Monoclinic Cd3Zn3SeSTe4 from first principles

This crystal was modelled from Cd3Hg3S2Te4 (Pm; itself made from HgTe by substitution) by replacing Hg by Zn, then making a 1 + 1 superlattice of S and Se (010) planes (on the ordered crystal's own axes).

r2SCAN: meta-GGA DFT (VASP), gave the structure
PBE0@PBE: hybrid DFT (GPAW), at the r2SCAN geometry
PBEsol: plane-wave DFT (VASP), relaxed for itself

Computing times, on virtual CPUs of a shared Intel Xeon server
Method | k-points | One run
r2SCAN (VASP) | 6×3×2 | not given
r2SCAN (GPAW) | 6×3×2 | 3.9 min on 8 CPUs
PBEsol (VASP) | 6×3×2 | not given
GLLB-SC (GPAW) | 6×3×2 | 63 s on 8 CPUs
PBE0@PBE (GPAW) | 3×2×1 | 58 s on 4 CPUs
One run is the wall time to compute the 12-atom cell from scratch, at fixed geometry with those k-points, plus any analysis of its bands, orbitals and charges, which differs between methods.

Spin-orbit coupling is left out of the properties listed below, though the crystal holds Te. The formation energy's elemental references include the S8 molecule.

Monoclinic, Pm (No. 6), with a = 7.560 Å, b = 4.324 Å, c = 10.649 Å, β = 90.0°
Se 1b (0.856, 1/2, 0.5697)
S 1a (0.315, 0, 0.6015)
Cd 1b (0.496, 1/2, 0.0077), 1a (0.320, 0, 0.3626), 1a (0.662, 0, 0.6423)
Te 1b (0.512, 1/2, 0.2700), 1a (0.991, 0, 0.2436), 1a (0.679, 0, 0.9067), 1b (0.155, 1/2, 0.9059)
Zn 1a (0.000, 0, 0.9943), 1b (0.170, 1/2, 0.6562), 1b (0.844, 1/2, 0.3396)

At 0 K, the machine-learned potential PET-MAD-S 1.6 finds no imaginary vibration in a supercell of 24 atoms.

Property | Method and value
Band gap (eV) | r2SCAN gives 0.71, PBE0@PBE gives 1.78, PBEsol gives 0.24
Formation energy (eV/atom) | r2SCAN gives −0.606, PBEsol gives −0.433
Volume per atom (Å³) | r2SCAN gives 29.01, PBEsol gives 28.31
Harmonic-mean electron mass (m_e) | r2SCAN gives 0.116
Harmonic-mean hole mass (m_e) | r2SCAN gives 0.24

In r2SCAN the gap is direct; the valence edge is mainly Te p.